Relaxed structures: CsNaOsO4

A uniaxial stress strained CsNaOsO4 along [001]. Positive strain is tensile. Indices refer to the conventional cell of the ordered crystal (I-4). The atoms and the rest of the lattice relaxed, so that the only stress is the imposed one.

CsNaOsO4 (I-4), relaxed in HSE06 (VASP):
{"group": "I-4", "cell": {"a": 6.44, "c": 8.115}, "sites": [["Cs", "2a", 0, 0, 0], ["Na", "2b", 0, 0, 0.5], ["O", "8g", 0.1103, 0.7344, 0.3261], ["Os", "2c", 0, 0.5, 0.25]]}

CsNaOsO4 (I-4), -1% uniaxial strain along [001], relaxed in HSE06 (VASP):
{"group": "I-4", "cell": {"a": 6.46, "c": 8.035}, "sites": [["Cs", "2a", 0, 0, 0], ["Na", "2b", 0, 0, 0.5], ["O", "8g", 0.1105, 0.7335, 0.3266], ["Os", "2c", 0, 0.5, 0.25]]}

CsNaOsO4 (I-4), -1% uniaxial strain along [001], relaxed in PBEsol (VASP):
{"group": "I-4", "cell": {"a": 6.365, "c": 7.929}, "sites": [["Cs", "2a", 0, 0, 0], ["Na", "2b", 0, 0, 0.5], ["O", "8g", 0.1221, 0.7367, 0.3221], ["Os", "2c", 0, 0.5, 0.25]]}

CsNaOsO4 (I-4), -1% uniaxial strain along [001], relaxed in r2SCAN (VASP):
{"group": "I-4", "cell": {"a": 6.401, "c": 7.951}, "sites": [["Cs", "2a", 0, 0, 0], ["Na", "2b", 0, 0, 0.5], ["O", "8g", 0.1162, 0.7363, 0.3244], ["Os", "2c", 0, 0.5, 0.25]]}

CsNaOsO4 (I-4), +1% uniaxial strain along [001], relaxed in HSE06 (VASP):
{"group": "I-4", "cell": {"a": 6.418, "c": 8.197}, "sites": [["Cs", "2a", 0, 0, 0], ["Na", "2b", 0, 0, 0.5], ["O", "8g", 0.1101, 0.7353, 0.3256], ["Os", "2c", 0, 0.5, 0.25]]}

CsNaOsO4 (I-4), +1% uniaxial strain along [001], relaxed in PBEsol (VASP):
{"group": "I-4", "cell": {"a": 6.323, "c": 8.089}, "sites": [["Cs", "2a", 0, 0, 0], ["Na", "2b", 0, 0, 0.5], ["O", "8g", 0.1219, 0.7385, 0.3213], ["Os", "2c", 0, 0.5, 0.25]]}

CsNaOsO4 (I-4), +1% uniaxial strain along [001], relaxed in r2SCAN (VASP):
{"group": "I-4", "cell": {"a": 6.354, "c": 8.111}, "sites": [["Cs", "2a", 0, 0, 0], ["Na", "2b", 0, 0, 0.5], ["O", "8g", 0.1162, 0.7383, 0.3233], ["Os", "2c", 0, 0.5, 0.25]]}

CsNaOsO4 (I-4), +2% uniaxial strain along [001], relaxed in HSE06 (VASP):
{"group": "I-4", "cell": {"a": 6.398, "c": 8.278}, "sites": [["Cs", "2a", 0, 0, 0], ["Na", "2b", 0, 0, 0.5], ["O", "8g", 0.1099, 0.7362, 0.3251], ["Os", "2c", 0, 0.5, 0.25]]}

CsNaOsO4 (I-4), +2% uniaxial strain along [001], relaxed in PBEsol (VASP):
{"group": "I-4", "cell": {"a": 6.302, "c": 8.169}, "sites": [["Cs", "2a", 0, 0, 0], ["Na", "2b", 0, 0, 0.5], ["O", "8g", 0.1218, 0.7394, 0.3209], ["Os", "2c", 0, 0.5, 0.25]]}

CsNaOsO4 (I-4), +2% uniaxial strain along [001], relaxed in r2SCAN (VASP):
{"group": "I-4", "cell": {"a": 6.331, "c": 8.192}, "sites": [["Cs", "2a", 0, 0, 0], ["Na", "2b", 0, 0, 0.5], ["O", "8g", 0.1161, 0.7393, 0.3229], ["Os", "2c", 0, 0.5, 0.25]]}

CsNaOsO4 (I-4), +2% uniaxial strain along [001], other dimensions held, relaxed in HSE06 (VASP):
{"group": "I-4", "cell": {"a": 6.44, "c": 8.278}, "sites": [["Cs", "2a", 0, 0, 0], ["Na", "2b", 0, 0, 0.5], ["O", "8g", 0.1066, 0.7358, 0.3252], ["Os", "2c", 0, 0.5, 0.25]]}

CsNaOsO4 (I-4), +2% uniaxial strain along [001], other dimensions held, relaxed in PBEsol (VASP):
{"group": "I-4", "cell": {"a": 6.343, "c": 8.169}, "sites": [["Cs", "2a", 0, 0, 0], ["Na", "2b", 0, 0, 0.5], ["O", "8g", 0.1188, 0.739, 0.321], ["Os", "2c", 0, 0.5, 0.25]]}

CsNaOsO4 (I-4), +2% uniaxial strain along [001], other dimensions held, relaxed in r2SCAN (VASP):
{"group": "I-4", "cell": {"a": 6.379, "c": 8.192}, "sites": [["Cs", "2a", 0, 0, 0], ["Na", "2b", 0, 0, 0.5], ["O", "8g", 0.1125, 0.7388, 0.323], ["Os", "2c", 0, 0.5, 0.25]]}
